Relaxed structures: K2MnH6

Films of K2MnH6 with (110) faces were cut to different thicknesses. Each has the bulk's composition, and bare surfaces. Indices refer to the conventional cell of the ordered crystal (Fm-3m). The in-plane lattice was held at the bulk's, and all atoms relaxed.

K2MnH6 (Fm-3m), spin-polarized, relaxed in HSE06:
{"group": "Fm-3m", "cell": {"a": 8.198}, "sites": [["H", "24e", 0, 0, 0.2003], ["K", "8c", 0.25, 0.25, 0.25], ["Mn", "4a", 0, 0, 0]]}

K2MnH6 (Fm-3m), spin-polarized, relaxed in r2SCAN+rVV10:
{"group": "Fm-3m", "cell": {"a": 8.062}, "sites": [["H", "24e", 0, 0, 0.2038], ["K", "8c", 0.25, 0.25, 0.25], ["Mn", "4a", 0, 0, 0]]}

The (110) surface of K2MnH6 (Fm-3m), 5.7 Å film, spin-polarized, relaxed in HSE06:
18
Lattice="5.7972 0 0 0 8.1985 0 0 0 18.179" pbc="T T F"
H 1.681 4.099 6.7
H 4.116 4.099 6.7
K 0 2.202 7.715
K 0 5.996 7.715
H 2.899 2.455 7.786
Mn 2.899 4.099 7.788
H 2.899 5.743 7.786
H 1.766 4.099 8.996
H 4.032 4.099 8.996
H 1.133 0 9.183
H 4.664 0 9.183
Mn 0 0 10.391
H 0 1.644 10.392
H 0 6.554 10.392
K 2.899 1.897 10.464
K 2.899 6.302 10.464
H 1.217 0 11.479
H 4.58 0 11.479

The (110) surface of K2MnH6 (Fm-3m), 5.7 Å film, spin-polarized, relaxed in PBEsol:
18
Lattice="5.7121 0 0 0 8.0782 0 0 0 18.179" pbc="T T F"
H 1.539 4.039 6.752
H 4.173 4.039 6.752
K 0 2.141 7.744
Mn 2.856 4.039 7.715
K 0 5.937 7.744
H 2.856 2.396 7.792
H 2.856 5.682 7.792
H 1.797 4.039 8.97
H 3.915 4.039 8.97
H 1.059 0 9.209
H 4.653 0 9.209
H 0 1.643 10.387
K 2.856 1.898 10.435
K 2.856 6.18 10.435
H 0 6.435 10.387
Mn 0 0 10.464
H 1.317 0 11.427
H 4.395 0 11.427

The (110) surface of K2MnH6 (Fm-3m), 5.7 Å film, spin-polarized, relaxed in r2SCAN:
18
Lattice="5.7553 0 0 0 8.1392 0 0 0 18.179" pbc="T T F"
H 1.651 4.07 6.692
H 4.104 4.07 6.692
K 0 2.174 7.717
K 0 5.965 7.717
H 2.878 2.425 7.779
Mn 2.878 4.07 7.768
H 2.878 5.714 7.779
H 1.751 4.07 8.981
H 4.004 4.07 8.981
H 1.127 0 9.197
H 4.629 0 9.197
Mn 0 0 10.411
H 0 1.645 10.4
H 0 6.494 10.4
K 2.878 1.896 10.462
K 2.878 6.244 10.462
H 1.226 0 11.487
H 4.529 0 11.487

The (110) surface of K2MnH6 (Fm-3m), 5.7 Å film, spin-polarized, relaxed in r2SCAN+rVV10:
18
Lattice="5.7007 0 0 0 8.0621 0 0 0 18.179" pbc="T T F"
H 1.63 4.031 6.68
H 4.07 4.031 6.68
K 0 2.138 7.714
K 0 5.924 7.714
H 2.85 2.386 7.776
Mn 2.85 4.031 7.762
H 2.85 5.676 7.776
H 1.72 4.031 8.973
H 3.981 4.031 8.973
H 1.13 0 9.206
H 4.57 0 9.206
Mn 0 0 10.417
H 0 1.645 10.403
H 0 6.417 10.403
K 2.85 1.893 10.465
K 2.85 6.169 10.465
H 1.22 0 11.499
H 4.481 0 11.499

The (110) surface of K2MnH6 (Fm-3m), 8.6 Å film, spin-polarized, relaxed in HSE06:
27
Lattice="5.7972 0 0 0 8.1985 0 0 0 21.0348" pbc="T T F"
H 1.676 4.099 6.586
H 4.121 4.099 6.586
K 0 2.217 7.721
H 2.899 2.452 7.714
Mn 2.899 4.099 7.671
H 2.899 5.746 7.714
K 0 5.982 7.721
H 1.755 4.099 8.865
H 4.042 4.099 8.865
H 1.151 0 9.344
H 4.646 0 9.344
Mn 0 0 10.517
H 0 1.641 10.517
K 2.899 2.063 10.517
K 2.899 6.136 10.517
H 0 6.558 10.517
H 1.151 0 11.691
H 4.646 0 11.691
H 1.755 4.099 12.17
H 4.042 4.099 12.17
K 0 2.217 13.313
H 2.899 2.452 13.321
H 2.899 5.746 13.321
K 0 5.982 13.313
Mn 2.899 4.099 13.364
H 1.676 4.099 14.449
H 4.121 4.099 14.449

The (110) surface of K2MnH6 (Fm-3m), 8.6 Å film, spin-polarized, relaxed in PBEsol:
27
Lattice="5.7121 0 0 0 8.0782 0 0 0 21.0348" pbc="T T F"
H 1.527 4.039 6.682
H 4.185 4.039 6.682
Mn 2.856 4.039 7.635
K 0 2.156 7.761
H 2.856 2.402 7.787
H 2.856 5.676 7.787
K 0 5.922 7.761
H 1.8 4.039 8.885
H 3.912 4.039 8.885
H 1.151 0 9.344
H 4.561 0 9.344
Mn 0 0 10.517
H 0 1.641 10.517
K 2.856 2.045 10.517
K 2.856 6.033 10.517
H 0 6.437 10.517
H 1.151 0 11.69
H 4.561 0 11.69
H 1.8 4.039 12.149
H 3.912 4.039 12.149
H 2.856 2.402 13.248
H 2.856 5.676 13.248
K 0 2.156 13.274
K 0 5.922 13.274
Mn 2.856 4.039 13.399
H 1.527 4.039 14.352
H 4.185 4.039 14.352

The (110) surface of K2MnH6 (Fm-3m), 8.6 Å film, spin-polarized, relaxed in r2SCAN:
27
Lattice="5.7553 0 0 0 8.1392 0 0 0 21.0348" pbc="T T F"
H 1.644 4.07 6.599
H 4.112 4.07 6.599
K 0 2.187 7.729
H 2.878 2.423 7.727
Mn 2.878 4.07 7.671
H 2.878 5.716 7.727
K 0 5.953 7.729
H 1.745 4.07 8.873
H 4.01 4.07 8.873
H 1.152 0 9.344
H 4.604 0 9.344
Mn 0 0 10.517
H 0 1.641 10.517
K 2.878 2.051 10.517
K 2.878 6.088 10.517
H 0 6.498 10.517
H 1.152 0 11.69
H 4.604 0 11.69
H 1.745 4.07 12.162
H 4.01 4.07 12.162
K 0 2.187 13.305
H 2.878 2.423 13.308
H 2.878 5.716 13.308
K 0 5.953 13.305
Mn 2.878 4.07 13.364
H 1.644 4.07 14.436
H 4.112 4.07 14.436

The (110) surface of K2MnH6 (Fm-3m), 8.6 Å film, spin-polarized, relaxed in r2SCAN+rVV10:
27
Lattice="5.7007 0 0 0 8.0621 0 0 0 21.0348" pbc="T T F"
H 1.622 4.031 6.603
H 4.079 4.031 6.603
K 0 2.149 7.735
H 2.85 2.384 7.734
Mn 2.85 4.031 7.68
H 2.85 5.678 7.734
K 0 5.913 7.735
H 1.714 4.031 8.88
H 3.987 4.031 8.88
H 1.153 0 9.345
H 4.548 0 9.345
Mn 0 0 10.517
H 0 1.641 10.517
K 2.85 2.037 10.517
K 2.85 6.025 10.517
H 0 6.421 10.517
H 1.153 0 11.69
H 4.548 0 11.69
H 1.714 4.031 12.154
H 3.987 4.031 12.154
K 0 2.149 13.3
H 2.85 2.384 13.301
H 2.85 5.678 13.301
K 0 5.913 13.3
Mn 2.85 4.031 13.355
H 1.622 4.031 14.432
H 4.079 4.031 14.432

The (110) surface of K2MnH6 (Fm-3m), 11.4 Å film, spin-polarized, relaxed in HSE06:
36
Lattice="5.7972 0 0 0 8.1985 0 0 0 23.8906" pbc="T T F"
H 1.681 4.099 6.598
H 4.116 4.099 6.598
K 0 2.214 7.691
H 2.899 2.453 7.727
Mn 2.899 4.099 7.689
H 2.899 5.745 7.727
K 0 5.984 7.691
H 1.755 4.099 8.884
H 4.042 4.099 8.884
H 1.146 0 9.247
H 4.651 0 9.247
Mn 0 0 10.426
H 0 1.641 10.457
K 2.899 2.057 10.521
K 2.899 6.141 10.521
H 0 6.558 10.457
H 1.168 0 11.578
H 4.629 0 11.578
H 1.73 4.099 12.312
H 4.067 4.099 12.312
K 0 2.042 13.37
H 2.899 2.458 13.433
H 2.899 5.74 13.433
K 0 6.157 13.37
Mn 2.899 4.099 13.464
H 1.753 4.099 14.644
H 4.045 4.099 14.644
H 1.144 0 15.007
H 4.654 0 15.007
Mn 0 0 16.202
H 0 1.646 16.163
K 2.899 1.885 16.2
K 2.899 6.314 16.2
H 0 6.553 16.163
H 1.218 0 17.292
H 4.58 0 17.292

The (110) surface of K2MnH6 (Fm-3m), 11.4 Å film, spin-polarized, relaxed in PBEsol:
36
Lattice="5.7121 0 0 0 8.0782 0 0 0 23.8906" pbc="T T F"
H 1.535 4.039 6.698
H 4.177 4.039 6.698
Mn 2.856 4.039 7.663
K 0 2.165 7.761
H 2.856 2.402 7.811
H 2.856 5.676 7.811
K 0 5.913 7.761
H 1.796 4.039 8.912
H 3.916 4.039 8.912
H 1.137 0 9.27
H 4.575 0 9.27
Mn 0 0 10.46
H 0 1.641 10.523
K 2.856 2.032 10.531
K 2.856 6.046 10.531
H 0 6.437 10.523
H 1.179 0 11.601
H 4.533 0 11.601
H 1.677 4.039 12.29
H 4.035 4.039 12.29
K 0 2.007 13.359
H 2.856 2.398 13.367
Mn 2.856 4.039 13.431
H 2.856 5.68 13.367
K 0 6.071 13.359
H 1.719 4.039 14.62
H 3.994 4.039 14.62
H 1.06 0 14.979
H 4.652 0 14.979
H 0 1.637 16.08
K 2.856 1.874 16.129
K 2.856 6.204 16.129
H 0 6.441 16.08
Mn 0 0 16.228
H 1.321 0 17.192
H 4.391 0 17.192

The (110) surface of K2MnH6 (Fm-3m), 11.4 Å film, spin-polarized, relaxed in r2SCAN:
36
Lattice="5.7553 0 0 0 8.1392 0 0 0 23.8906" pbc="T T F"
H 1.65 4.07 6.615
H 4.106 4.07 6.615
K 0 2.185 7.709
H 2.878 2.424 7.746
Mn 2.878 4.07 7.693
H 2.878 5.715 7.746
K 0 5.954 7.709
H 1.743 4.07 8.895
H 4.012 4.07 8.895
H 1.147 0 9.267
H 4.608 0 9.267
Mn 0 0 10.445
H 0 1.641 10.477
K 2.878 2.044 10.529
K 2.878 6.095 10.529
H 0 6.498 10.477
H 1.167 0 11.599
H 4.588 0 11.599
H 1.711 4.07 12.292
H 4.045 4.07 12.292
K 0 2.025 13.362
H 2.878 2.428 13.414
Mn 2.878 4.07 13.445
H 2.878 5.711 13.414
K 0 6.114 13.362
H 1.731 4.07 14.624
H 4.025 4.07 14.624
H 1.135 0 14.996
H 4.621 0 14.996
H 0 1.645 16.144
H 0 6.494 16.144
Mn 0 0 16.197
K 2.878 1.885 16.182
K 2.878 6.255 16.182
H 1.228 0 17.275
H 4.527 0 17.275

The (110) surface of K2MnH6 (Fm-3m), 11.4 Å film, spin-polarized, relaxed in r2SCAN+rVV10:
36
Lattice="5.7007 0 0 0 8.0621 0 0 0 23.8906" pbc="T T F"
H 1.628 4.031 6.629
H 4.072 4.031 6.629
K 0 2.149 7.726
Mn 2.85 4.031 7.712
K 0 5.913 7.726
H 2.85 2.385 7.762
H 2.85 5.677 7.762
H 1.712 4.031 8.912
H 3.989 4.031 8.912
H 1.148 0 9.283
H 4.552 0 9.283
Mn 0 0 10.462
H 0 1.642 10.493
K 2.85 2.029 10.538
K 2.85 6.033 10.538
H 0 6.42 10.493
H 1.169 0 11.614
H 4.532 0 11.614
H 1.682 4.031 12.277
H 4.019 4.031 12.277
K 0 2.002 13.352
H 2.85 2.389 13.398
Mn 2.85 4.031 13.429
H 2.85 5.673 13.398
K 0 6.06 13.352
H 1.702 4.031 14.607
H 3.999 4.031 14.607
H 1.139 0 14.978
H 4.562 0 14.978
H 0 1.646 16.129
H 0 6.416 16.129
Mn 0 0 16.178
K 2.85 1.882 16.165
K 2.85 6.18 16.165
H 1.222 0 17.262
H 4.479 0 17.262
